Relaxed structures: AuAg4

In AuAg4, every Ag atom was replaced by Li, Cu or Pd. Each began in the structure of AuAg4, and the atoms and the lattice relaxed within its symmetry.

AuCu4 (R-3m), relaxed in PBEsol (VASP):
{"group": "R-3m", "cell": {"a": 2.672, "c": 31.156}, "sites": [["Au", "3a", 0, 0, 0], ["Cu", "6c", 0, 0, 0.1984], ["Cu", "6c", 0, 0, 0.4055]]}

AuPd4 (R-3m), held on the lattice of AuAg4, relaxed in PBEsol (VASP):
{"group": "R-3m", "cell": {"a": 2.873, "c": 34.995}, "sites": [["Au", "3a", 0, 0, 0], ["Pd", "6c", 0, 0, 0.1993], ["Pd", "6c", 0, 0, 0.4021]]}
